Relaxed structures: Co4NiSi10

One point defect at a time was put into Co4NiSi10: Si vacancy (site 5 of 5); Ni-on-Co antisite (site 2 of 2); Si interstitial. The perfect cell has 30 atoms. Its lattice was held, and the atoms relaxed.

A neutral Si vacancy (site 5 of 5) in Co4NiSi10 (P-1), 30-atom cell, relaxed in PBE:
29
Lattice="-6.2919 1.8984 0.0081 0 7.5938 0 -1.7056 -1.8984 -8.0906" pbc="T T T"
Ni -1.779 -0.03 -8.073
Ni -1.705 3.83 -8.04
Si -5.711 1.907 -7.724
Si -5.684 5.681 -7.702
Si -7.429 3.783 -6.861
Si -7.473 7.611 -6.752
Co -5.181 0.008 -6.519
Co -5.169 3.783 -6.484
Si -2.908 -0.017 -6.004
Si -2.904 3.815 -6.03
Si -4.568 1.889 -5.266
Si -4.587 5.706 -5.269
Co -2.259 1.921 -4.884
Co -2.325 5.678 -4.731
Si -6.261 3.813 -4.431
Si -6.27 7.572 -4.42
Si -1.689 0.032 -3.661
Si -1.584 3.773 -3.634
Co -5.708 1.901 -3.241
Co -5.557 5.692 -3.174
Si -3.421 1.894 -2.865
Si -5.13 3.765 -2.008
Si -5.137 7.631 -2.012
Co -2.838 3.839 -1.683
Co -2.864 7.55 -1.663
Si -0.591 -0.016 -1.263
Si -0.554 3.81 -1.237
Si -2.361 1.907 -0.472
Si -2.309 5.688 -0.396

A neutral Ni-on-Co antisite (site 2 of 2) in Co4NiSi10 (P-1), 30-atom cell, relaxed in PBE:
30
Lattice="-6.2919 1.8984 0.0081 0 7.5938 0 -1.7056 -1.8984 -8.0906" pbc="T T T"
Si -5.693 1.899 -7.675
Si -5.702 5.696 -7.658
Si -7.424 3.793 -6.841
Si -7.418 7.596 -6.835
Co -5.142 -0.004 -6.48
Co -5.145 3.8 -6.482
Si -2.876 0.001 -6.039
Si -2.874 3.798 -6.034
Si -4.583 1.898 -5.249
Si -4.579 5.693 -5.244
Co -2.282 1.896 -4.86
Co -2.281 5.698 -4.86
Si -6.277 3.802 -4.439
Si -6.279 7.591 -4.444
Si -1.698 0 -3.67
Si -1.705 3.795 -3.649
Co -5.717 1.895 -3.212
Co -5.71 5.699 -3.211
Si -3.426 1.922 -2.854
Si -3.422 5.673 -2.853
Si -5.124 3.798 -2.039
Si -5.143 7.592 -2.042
Co -2.852 3.796 -1.611
Ni -2.853 7.595 -1.613
Si -0.562 0.002 -1.231
Si -0.578 3.795 -1.237
Si -2.306 1.919 -0.395
Si -2.305 5.674 -0.395
Ni -0.004 1.894 -0.001
Ni -0.002 5.699 0.001

A neutral Si interstitial in Co4NiSi10 (P-1), 30-atom cell, relaxed in PBE:
31
Lattice="-6.2919 1.8984 0.0081 0 7.5938 0 -1.7056 -1.8984 -8.0906" pbc="T T T"
Ni -1.714 3.806 -8.073
Ni -1.704 -0.025 -8.028
Si -5.683 5.705 -7.673
Si -5.674 1.892 -7.574
Si -7.417 3.788 -6.854
Si -7.393 7.59 -6.845
Co -5.127 -0.027 -6.385
Co -5.177 3.834 -6.422
Si -2.868 3.775 -6.064
Si -2.813 0.011 -5.994
Si -4.322 5.685 -5.368
Si -4.506 1.916 -5.213
Co -6.54 5.701 -4.993
Co -2.241 1.929 -4.85
Co -2.187 5.652 -4.821
Si -6.287 3.552 -4.451
Si -6.25 7.849 -4.413
Si -1.707 0.023 -3.584
Si -1.927 3.762 -3.515
Co -5.665 1.932 -3.13
Si -5.61 5.686 -3.039
Si -3.376 1.886 -2.775
Si -3.254 5.708 -2.748
Si -5.063 3.688 -1.861
Si -5.084 7.712 -1.919
Co -2.83 7.601 -1.584
Co -2.83 3.796 -1.49
Si -0.596 0.004 -1.174
Si -0.626 3.777 -1.056
Si -2.306 1.868 -0.325
Si -2.319 5.728 -0.332
